Relaxed structures: MgBi2

Films of MgBi2 were cut with (001) or (100) faces. Each has the bulk's composition, and bare surfaces. The in-plane lattice was held at the bulk's, and all atoms relaxed.

MgBi2 (C2/m), relaxed in PBEsol (our DFT code):
{"group": "C2/m", "cell": {"a": 11.365, "b": 3.423, "c": 9.561, "beta": 115.86}, "sites": [["Bi", "4i", 0.0173, 0.5, 0.8352], ["Bi", "4i", 0.1545, 0, 0.571], ["Mg", "4i", 0.2021, 0, 0.1223]]}

MgBi2 (C2/m), relaxed in LDA (CP2K):
{"group": "C2/m", "cell": {"a": 11.451, "b": 3.416, "c": 9.593, "beta": 117.41}, "sites": [["Bi", "4i", 0.0173, 0.5, 0.8394], ["Bi", "4i", 0.1514, 0, 0.5649], ["Mg", "4i", 0.2075, 0, 0.1287]]}

The (001) surface of MgBi2 (C2/m), 8.6 Å film, relaxed in PBEsol (our DFT code):
6
Lattice="3.4234 0 0 -1.7117 5.6826 0 0 0 20.3817" pbc="T T F"
Bi 0 0.138 7.04
Bi 1.712 2.864 8.22
Mg 0 5.623 9.54
Mg 0 2.712 10.842
Bi 1.712 5.471 12.161
Bi 1.712 2.514 13.342

The (001) surface of MgBi2 (C2/m), 8.6 Å film, relaxed in r2SCAN (VASP):
6
Lattice="3.4543 0 0 -1.7271 5.7363 0 0 0 20.3817" pbc="T T F"
Bi 0 0.098 7.054
Bi 1.727 2.881 8.247
Mg 0 5.671 9.53
Mg 0 2.743 10.851
Bi 1.727 5.533 12.135
Bi 1.727 2.58 13.328

The (001) surface of MgBi2 (C2/m), 8.6 Å film, relaxed in LDA (CP2K):
6
Lattice="3.4168 0 0 -1.7084 5.7197 0 0 0 20.3817" pbc="T T F"
Bi 0 0.048 7.072
Bi 1.708 2.826 8.224
Mg 0 5.64 9.554
Mg 0 2.75 10.828
Bi 1.708 5.564 12.158
Bi 1.708 2.622 13.31

The (100) surface of MgBi2 (C2/m), 10.2 Å film, relaxed in PBEsol (our DFT code):
12
Lattice="9.5617 0 0 0 3.4234 0 0 0 22.873" pbc="T T F"
Bi 2.383 1.712 6.498
Bi 5.071 0 7.931
Mg 0.299 0 8.051
Mg 2.894 1.712 9.452
Bi 7.543 1.712 9.517
Bi 0.755 0 11.041
Bi 4.199 0 11.832
Mg 2.061 1.712 13.421
Bi 6.973 1.712 13.356
Mg 4.656 0 14.822
Bi 9.445 0 14.942
Bi 2.572 1.712 16.375
